Computed properties of BaSrMg4Cu2In2 (P4mm)

BaSrMg4Cu2In2 was built from BaMg2AgIn (I4mm) by replacing Ag by Cu, then making a 1 + 1 superlattice of Ba and Sr (001) planes ({001} on the underlying tetragonal axes).

Method
PBEsol: plane-wave DFT (VASP), gave the structure
HSE06: hybrid DFT (VASP), at the PBEsol geometry
MACE-MPA-0: machine-learned potential, relaxed for itself

Computing times, on virtual CPUs of a shared Intel Xeon server
Method | k-points | One run
PBEsol (VASP) | 7×7×3 | 2.3 min on 2 CPUs
r2SCAN (VASP) | 7×7×3 | 3.9 min on 4 CPUs
HSE06 (VASP) | 8×8×4 | 30 min on 16 CPUs
MACE-MPA-0 | n/a | under 1 s on 1 CPU
One run is the wall time to compute the 10-atom cell from scratch, at fixed geometry with those k-points, plus any analysis of its bands, orbitals and charges, which differs between methods. HSE06 (VASP) takes its exact exchange from every second k-point along each axis.

HSE06 tends to make a metal's bands too wide and its moments too large, so a GGA is often nearer to measurement. The density of states is a broadened average over interpolated bands, and can be 20% or more from the value at the Fermi level itself.

Structure
Tetragonal, P4mm (No. 99), with a = 4.528 Å, c = 12.317 Å
Mg 2c (0, 1/2, 0.7654), 2c (0, 1/2, 0.2573)
Cu 1b (1/2, 1/2, 0.8896), 1a (0, 0, 0.3862)
In 1a (0, 0, 0.6064), 1b (1/2, 1/2, 0.0999)
Sr 1a (0, 0, 0.9964)
Ba 1b (1/2, 1/2, 0.4945)

Properties
Property | PBEsol | HSE06 | MACE-MPA-0
Formation energy (eV/atom) | −0.158 | n/a | −0.173
Volume per atom (Å³) | 25.25 | n/a | 26.49
Bulk modulus (GPa) | n/a | n/a | 33
Density of states within 0.4 eV of E_F (states/eV per atom) | 0.65 | 0.52 | n/a

It has no band gap in PBEsol. It has none in HSE06 either.

Stability
At 0 K, MACE-MPA-0 finds no imaginary vibration in a supercell of 40 atoms.